Relaxed structures: TiNi3Zn2

In TiNi3Zn2, one Zn atom in 12 (site 1 of 3) was replaced by Mg, Cu or Ag. All runs used one cell of 36 atoms, in which the atoms and the lattice relaxed.

TiNi3Zn2 (P-3m1), relaxed in r2SCAN+rVV10:
{"group": "P-3m1", "cell": {"a": 4.075, "c": 9.949}, "sites": [["Ni", "2c", 0, 0, 0.2544], ["Ni", "2d", "1/3", "2/3", 0.4162], ["Ni", "2d", "1/3", "2/3", 0.916], ["Ti", "2d", "1/3", "2/3", 0.1692], ["Zn", "1a", 0, 0, 0], ["Zn", "1b", 0, 0, 0.5], ["Zn", "2d", "1/3", "2/3", 0.6652]]}

Mg substituting for Zn (site 1 of 3) in TiNi3Zn2 (P-3m1), 1 in 12, relaxed in r2SCAN:
{"group": "P-31m", "cell": {"a": 7.107, "c": 10.012}, "sites": [["Mg", "1a", 0, 0, 0], ["Ni", "2e", 0, 0, 0.2562], ["Ni", "4h", "1/3", "2/3", 0.2552], ["Ni", "6k", 0, 0.3341, 0.4168], ["Ni", "6k", 0, 0.3362, 0.9151], ["Ti", "6k", 0, 0.3353, 0.1713], ["Zn", "1b", 0, 0, 0.5], ["Zn", "2c", "1/3", "2/3", 0], ["Zn", "2d", "1/3", "2/3", 0.5], ["Zn", "6k", 0, 0.3324, 0.6652]]}

Mg substituting for Zn (site 1 of 3) in TiNi3Zn2 (P-3m1), 1 in 12, relaxed in PBEsol:
{"group": "P-31m", "cell": {"a": 7.081, "c": 9.978}, "sites": [["Mg", "1a", 0, 0, 0], ["Ni", "2e", 0, 0, 0.2563], ["Ni", "4h", "1/3", "2/3", 0.2551], ["Ni", "6k", 0, 0.3341, 0.5832], ["Ni", "6k", 0, 0.3366, 0.0847], ["Ti", "6k", 0, 0.3351, 0.8286], ["Zn", "1b", 0, 0, 0.5], ["Zn", "2c", "1/3", "2/3", 0], ["Zn", "2d", "1/3", "2/3", 0.5], ["Zn", "6k", 0, 0.3325, 0.3344]]}

Mg substituting for Zn (site 1 of 3) in TiNi3Zn2 (P-3m1), 1 in 12, relaxed in HSE06:
{"group": "P-31m", "cell": {"a": 7.143, "c": 10.026}, "sites": [["Mg", "1a", 0, 0, 0], ["Ni", "2e", 0, 0, 0.2529], ["Ni", "4h", "1/3", "2/3", 0.2531], ["Ni", "6k", 0, 0.3347, 0.5861], ["Ni", "6k", 0, 0.3347, 0.0852], ["Ti", "6k", 0, 0.3359, 0.8284], ["Zn", "1b", 0, 0, 0.5], ["Zn", "2c", "1/3", "2/3", 0], ["Zn", "2d", "1/3", "2/3", 0.5], ["Zn", "6k", 0, 0.3317, 0.3353]]}

Cu substituting for Zn (site 1 of 3) in TiNi3Zn2 (P-3m1), 1 in 12, relaxed in r2SCAN:
{"group": "P-31m", "cell": {"a": 7.073, "c": 9.979}, "sites": [["Cu", "1a", 0, 0, 0], ["Ni", "2e", 0, 0, 0.2551], ["Ni", "4h", "1/3", "2/3", 0.2535], ["Ni", "6k", 0, 0.3326, 0.5845], ["Ni", "6k", 0, 0.335, 0.0842], ["Ti", "6k", 0, 0.33, 0.8322], ["Zn", "1b", 0, 0, 0.5], ["Zn", "2c", "1/3", "2/3", 0], ["Zn", "2d", "1/3", "2/3", 0.5], ["Zn", "6k", 0, 0.3345, 0.3348]]}

Cu substituting for Zn (site 1 of 3) in TiNi3Zn2 (P-3m1), 1 in 12, relaxed in PBEsol:
{"group": "P-31m", "cell": {"a": 7.048, "c": 9.943}, "sites": [["Cu", "1a", 0, 0, 0], ["Ni", "2e", 0, 0, 0.255], ["Ni", "4h", "1/3", "2/3", 0.2534], ["Ni", "6k", 0, 0.3326, 0.5845], ["Ni", "6k", 0, 0.3348, 0.0838], ["Ti", "6k", 0, 0.33, 0.8321], ["Zn", "1b", 0, 0, 0.5], ["Zn", "2c", "1/3", "2/3", 0], ["Zn", "2d", "1/3", "2/3", 0.5], ["Zn", "6k", 0, 0.3345, 0.3344]]}

Cu substituting for Zn (site 1 of 3) in TiNi3Zn2 (P-3m1), 1 in 12, relaxed in HSE06:
{"group": "P-31m", "cell": {"a": 7.109, "c": 10.002}, "sites": [["Cu", "1a", 0, 0, 0], ["Ni", "2e", 0, 0, 0.2535], ["Ni", "4h", "1/3", "2/3", 0.2514], ["Ni", "6k", 0, 0.3325, 0.5875], ["Ni", "6k", 0, 0.3354, 0.085], ["Ti", "6k", 0, 0.3297, 0.832], ["Zn", "1b", 0, 0, 0.5], ["Zn", "2c", "1/3", "2/3", 0], ["Zn", "2d", "1/3", "2/3", 0.5], ["Zn", "6k", 0, 0.3347, 0.3354]]}

Ag substituting for Zn (site 1 of 3) in TiNi3Zn2 (P-3m1), 1 in 12, relaxed in r2SCAN:
{"group": "P-31m", "cell": {"a": 7.1, "c": 10.031}, "sites": [["Ag", "1a", 0, 0, 0], ["Ni", "2e", 0, 0, 0.2631], ["Ni", "4h", "1/3", "2/3", 0.2534], ["Ni", "6k", 0, 0.3317, 0.4157], ["Ni", "6k", 0, 0.3466, 0.9128], ["Ti", "6k", 0, 0.3282, 0.1697], ["Zn", "1b", 0, 0, 0.5], ["Zn", "2c", "1/3", "2/3", 0], ["Zn", "2d", "1/3", "2/3", 0.5], ["Zn", "6k", 0, 0.3362, 0.6644]]}

Ag substituting for Zn (site 1 of 3) in TiNi3Zn2 (P-3m1), 1 in 12, relaxed in PBEsol:
{"group": "P-31m", "cell": {"a": 7.074, "c": 9.993}, "sites": [["Ag", "1a", 0, 0, 0], ["Ni", "2e", 0, 0, 0.2629], ["Ni", "4h", "1/3", "2/3", 0.2531], ["Ni", "6k", 0, 0.3315, 0.5843], ["Ni", "6k", 0, 0.3464, 0.0867], ["Ti", "6k", 0, 0.3278, 0.8304], ["Zn", "1b", 0, 0, 0.5], ["Zn", "2c", "1/3", "2/3", 0], ["Zn", "2d", "1/3", "2/3", 0.5], ["Zn", "6k", 0, 0.3364, 0.3352]]}

Ag substituting for Zn (site 1 of 3) in TiNi3Zn2 (P-3m1), 1 in 12, relaxed in r2SCAN+rVV10:
{"group": "P-31m", "cell": {"a": 7.074, "c": 9.996}, "sites": [["Ag", "1a", 0, 0, 0], ["Ni", "2e", 0, 0, 0.2631], ["Ni", "4h", "1/3", "2/3", 0.2535], ["Ni", "6k", 0, 0.3318, 0.4159], ["Ni", "6k", 0, 0.3465, 0.9127], ["Ti", "6k", 0, 0.3281, 0.1697], ["Zn", "1b", 0, 0, 0.5], ["Zn", "2c", "1/3", "2/3", 0], ["Zn", "2d", "1/3", "2/3", 0.5], ["Zn", "6k", 0, 0.3362, 0.6643]]}

Ag substituting for Zn (site 1 of 3) in TiNi3Zn2 (P-3m1), 1 in 12, relaxed in HSE06:
{"group": "P-31m", "cell": {"a": 7.132, "c": 10.062}, "sites": [["Ag", "1a", 0, 0, 0], ["Ni", "2e", 0, 0, 0.262], ["Ni", "4h", "1/3", "2/3", 0.2516], ["Ni", "6k", 0, 0.3314, 0.4125], ["Ni", "6k", 0, 0.3469, 0.9119], ["Ti", "6k", 0, 0.3278, 0.1699], ["Zn", "1b", 0, 0, 0.5], ["Zn", "2c", "1/3", "2/3", 0], ["Zn", "2d", "1/3", "2/3", 0.5], ["Zn", "6k", 0, 0.3366, 0.6637]]}
